Computed properties of Mg2Al3In3 (C222)

Mg2Al3In3 was modelled from TiIn3 (I4/mmm) by replacing Ti by Mg, then replacing 50% of the In by Al in an ordered pattern.

How was it computed?
Our DFT code relaxed the cell in r2SCAN, with our DFT code's soft PAW datasets, plane waves to 500 eV, Gaussian smearing of 0.1 eV. A copy was also relaxed with the hybrid HSE06 (our DFT code), PBEsol (our DFT code) and the machine-learned potential PET-OMat-S.

Computing times, on virtual CPUs of a shared AMD EPYC server
Method | k-points | One run
r2SCAN (our DFT code) | 9×9×8 | 2.4 min on 1 CPU
PBEsol (our DFT code) | 9×9×8 | 1.7 min on 1 CPU
r2SCAN+rVV10+SOC (our DFT code) | 9×9×8 | 2.7 min on 2 CPUs
TM (VASP) | 9×9×8 | not given
HSE06 (our DFT code) | 7×7×7 | 88 s on 6 CPUs
HSE12 (our DFT code) | 7×7×7 | 77 s on 6 CPUs
PET-OMat-S | n/a | under 1 s on 1 CPU
One run is the wall time to compute the 8-atom cell from scratch, at fixed geometry with those k-points, plus any analysis of its bands, orbitals and charges, which differs between methods.

HSE06 tends to make a metal's bands too wide and its moments too large, so a GGA is often nearer to measurement. The density of states is a broadened average over interpolated bands, and can be 20% or more from the value at the Fermi level itself. The k-mesh alone changes the proportions of a cell here by 1.2%, so axial ratios and single lattice constants are uncertain by about that much.

What does the calculation predict?
Property | r2SCAN | HSE06 | PBEsol | PET-OMat-S
Formation energy (eV/atom) | 0.053 | 0.040 | 0.032 | 0.057
Volume per atom (Å³) | 20.71 | 21.06 | 20.66 | 21.28
Bulk modulus (GPa) | n/a | 51 | 53 | 52
Density of states within 0.4 eV of E_F (states/eV per atom) | 0.37 | 0.34 | 0.40 | n/a

It has no band gap in r2SCAN. It has none in HSE06 or HSE12 either.

What is known of its stability?
At 0 K, r2SCAN finds no imaginary vibration at the zone centre. In r2SCAN it is unstable against its elements.

Where are the atoms?
Orthorhombic, C222 (No. 21), with a = 6.146 Å, b = 8.682 Å, c = 6.209 Å
Mg 4k (1/4, 1/4, 0.748)
Al 4k (1/4, 1/4, 0.265), 2d (0, 0, 1/2)
In 2b (0, 1/2, 0), 2c (0, 1/2, 1/2), 2a (0, 0, 0)